Tetragonal ZrMnC from first principles

This crystal was derived from NbMnC (I-4m2; itself made from Mo2N by substitution) by replacing Nb by Zr.

PBEsol: plane-wave DFT (GPAW), gave the structure
PET-OMat-S: machine-learned potential, relaxed for itself

Computing times, on virtual CPUs of a shared server
Method | k-points | One run
PBEsol (GPAW) | 13×13×13 | 3.1 min on 8 CPUs
PET-OMat-S | n/a | under 1 s on 1 CPU
One run is the wall time to compute the 6-atom cell from scratch, at fixed geometry with those k-points, plus any analysis of its bands, orbitals and charges, which differs between methods.

A machine-learned potential finds that this structure, once disturbed, distorts and gains at least 8 meV per atom. The density of states is a broadened average over interpolated bands, and can be 20% or more from the value at the Fermi level itself. The formation energy's elemental references include diamond-cubic C and antiferromagnetic fcc Mn. Bulk ZrMnC was computed with parallel spins. At its relaxed geometry under PBEsol, the lower of two antiparallel starts ends within 15 meV per magnetic atom, so the true order is left open.

The crystal is tetragonal (I-4m2). Its primitive cell in JSON:
{"lattice_angstrom": [[-2.1736, 2.1736, 4.1829], [2.1736, -2.1736, 4.1829], [2.1736, 2.1736, -4.1829]], "species": ["C", "C", "Mn", "Mn", "Zr", "Zr"], "fractional": [[0.25, 0.75, 0.5], [0.5, 0.5, 0.0], [0.0167, 0.5167, 0.5], [0.4833, 0.9833, 0.5], [0.242, 0.242, 0.0], [0.758, 0.758, 0.0]]}

At 0 K, PET-OMat-S finds it unstable, with imaginary vibration in a supercell of 48 atoms (down to 69i cm⁻¹).

Formation energy (eV/atom): PBEsol gives −0.096, PET-OMat-S gives −0.147
Spin moment per atom (μB): PBEsol gives 0.64
Volume per atom (Å³): PBEsol gives 13.17, PET-OMat-S gives 13.91
Bulk modulus (GPa): PET-OMat-S gives 134
Density of states at E_F (states/eV per atom): PBEsol gives 0.82

It has no band gap in PBEsol, and the states at the Fermi level are mainly Mn d.